Magnetic moments of Sr2FeB6O12 (P-1)

The starting structure is that of Ba2MnB6O12 (R-3), with Mn replaced by Fe, and Ba replaced by Sr.

VASP relaxed the atoms and the lattice in PBE+U, with PBE PAW potentials (B, O, Fe_pv, Sr_sv), a 520 eV cutoff, Gaussian smearing of 0.05 eV, U = 5.3 eV on Fe d and 4×4×4 k-points along the computed cell's own vectors. r2SCAN was run once at that geometry, with no U, from the same starting spins. The spins are collinear and spin–orbit coupling is left out, so no moment has an orbital part. An atom's moment is the part within a sphere round it, so the atoms' moments needn't add up to the cell's. In a test, such moments on V to Ni lay typically 0.2 to 0.4 μB from measured ordered moments.

Computing times, on virtual CPUs of a shared Intel Xeon server
Method | k-points | Work | Runs | Total CPU time
PBE+U (VASP) | 4×4×4 | 1 cell of 21 atoms, relaxed | 13 | 18 h
r2SCAN (VASP) | 4×4×4 | 1 cell of 21 atoms, fixed geometry | 1 | 59 min
A total includes any relaxation, mostly from another method's geometry, and further runs for band edges, spin states, other properties or references, whose cells and meshes can differ.

The PBE+U formation energy is against the pure elements, each relaxed by the same method but with no U on Fe. It includes the fitted corrections of Wang et al. (2021) that the Materials Project uses: −0.687 eV for each O and −2.256 eV for each Fe. In a test on known compounds, such values lay typically 0.05 eV per atom from measured enthalpies, and over 0.18 in one case of ten. It doesn't show whether the crystal is stable against other compounds.

The crystal is triclinic (P-1). Its 21-atom cell in extended XYZ format, in Å:
21
Lattice="3.4467 2.0075 5.6239 -3.5162 1.9964 5.6709 -0.0444 -4.0514 5.6644" pbc="T T T"
B 0.904 -1.087 9.944
B 0.385 1.336 9.92
B -1.455 -0.329 9.935
B -1.016 1.024 6.998
B -0.497 -1.399 7.021
B 1.343 0.266 7.007
O 1.76 -2.113 9.887
O 0.852 2.582 9.833
O -2.766 -0.549 9.865
O -1.872 2.05 7.055
O -0.964 -2.645 7.108
O 2.654 0.485 7.077
O 1.302 0.262 9.943
O -0.983 1.004 9.942
O -0.481 -1.348 9.961
O -1.414 -0.325 6.998
O 0.87 -1.067 6.999
O 0.369 1.285 6.98
Fe -0.069 3.996 11.286
Sr -0.027 -0.024 3.419
Sr -0.085 -0.04 13.522

Spin moments in μB, in the same order of atoms:
PBE+U: 0.00 0.00 0.00 0.00 0.00 0.00 0.02 0.02 0.01 0.02 0.02 0.01 0.00 0.00 0.00 0.00 0.00 0.00 3.76 0.00 0.00
r2SCAN: 0.00 0.00 0.00 0.00 0.00 0.00 0.04 0.03 0.02 0.04 0.03 0.02 0.00 0.00 0.00 0.00 0.00 0.00 3.67 0.00 0.00

Property | Method and value
Net spin moment of the 21-atom cell | PBE+U gives 4.00 μB, r2SCAN gives 4.00 μB
Formation energy | PBE+U gives −2.897 eV/atom
Volume | PBE+U gives 11.35 Å³ per atom

In PBE+U the state given has parallel spins, and a gap at the computed k-points. Its spins started with sizes of 5 μB on Fe. The crystal was relaxed from a start with parallel spins. No other order was tried, so the true one is left open. While the symmetry was kept, the lowest of these states had partly filled d levels and no gap. So it was relaxed again with no symmetry, which lets the d orbitals fill otherwise. That lowered it by 56 meV per atom, and gave the structure and values here. The orders weren't compared again. Any distortions of under 0.02 Å were then averaged out. The crystal started in the space group R-3 and ended in P-1. That change may belong to this one state at 0 K, and need not be seen in a sample.